Relaxed structures: MgCdSSe

In MgCdSSe, one Se atom in 8 was replaced by P, Br or Te. All runs used one cell of 32 atoms, in which the atoms and the lattice relaxed.

MgCdSSe (Pmm2), relaxed in PBEsol:
{"group": "Pmm2", "cell": {"a": 4.163, "b": 4.17, "c": 5.826}, "sites": [["Cd", "1a", 0, 0, 0.9875], ["Mg", "1d", 0.5, 0.5, 0.5138], ["S", "1b", 0, 0.5, 0.7394], ["Se", "1c", 0.5, 0, 0.2594]]}

P substituting for Se in MgCdSSe (Pmm2), 1 in 8, spin-polarized, relaxed in PBEsol:
{"group": "Fmm2", "cell": {"a": 16.308, "b": 16.715, "c": 11.806}, "sites": [["Cd", "8d", 0.1112, 0, 0.3662], ["Cd", "8d", 0.1285, 0, 0.8684], ["Cd", "16e", 0.1252, 0.2481, 0.3677], ["Mg", "8c", 0, 0.1244, 0.6322], ["Mg", "8c", 0, 0.1259, 0.1275], ["Mg", "16e", 0.2488, 0.1246, 0.6308], ["P", "4a", 0, 0, 0.5159], ["S", "16e", 0.1246, 0.1242, 0.2435], ["S", "16e", 0.1256, 0.1257, 0.7488], ["Se", "4a", 0, 0, 0.0034], ["Se", "8b", 0.25, 0.25, 0.0064], ["Se", "8c", 0, 0.249, 0.5052], ["Se", "8d", 0.2415, 0, 0.503]]}

Br substituting for Se in MgCdSSe (Pmm2), 1 in 8, relaxed in PBEsol:
{"group": "Fmm2", "cell": {"a": 16.662, "b": 16.819, "c": 11.753}, "sites": [["Br", "4a", 0, 0, 0.5067], ["Cd", "8d", 0.1256, 0, 0.8717], ["Cd", "8d", 0.1384, 0, 0.3529], ["Cd", "16e", 0.1251, 0.2488, 0.8687], ["Mg", "8c", 0, 0.1257, 0.13], ["Mg", "8c", 0, 0.13, 0.6402], ["Mg", "16e", 0.2495, 0.1267, 0.6319], ["S", "16e", 0.1246, 0.1271, 0.2437], ["S", "16e", 0.1255, 0.1237, 0.7462], ["Se", "4a", 0, 0, 0.0063], ["Se", "8b", 0.25, 0.25, 0.0043], ["Se", "8c", 0, 0.2485, 0.5048], ["Se", "8d", 0.2489, 0, 0.5087]]}

Te substituting for Se in MgCdSSe (Pmm2), 1 in 8, relaxed in PBEsol:
{"group": "Fmm2", "cell": {"a": 16.733, "b": 16.759, "c": 11.7}, "sites": [["Cd", "8d", 0.124, 0, 0.8682], ["Cd", "8d", 0.1306, 0, 0.362], ["Cd", "16e", 0.1258, 0.2487, 0.37], ["Mg", "8c", 0, 0.1239, 0.1319], ["Mg", "8c", 0, 0.1331, 0.6403], ["Mg", "16e", 0.2492, 0.1251, 0.6306], ["S", "16e", 0.126, 0.1261, 0.2421], ["S", "16e", 0.1262, 0.1261, 0.7472], ["Se", "4a", 0, 0, 0.0044], ["Se", "8b", 0.25, 0.25, 0.0051], ["Se", "8c", 0, 0.2477, 0.0038], ["Se", "8d", 0.2483, 0, 0.0042], ["Te", "4a", 0, 0, 0.5048]]}
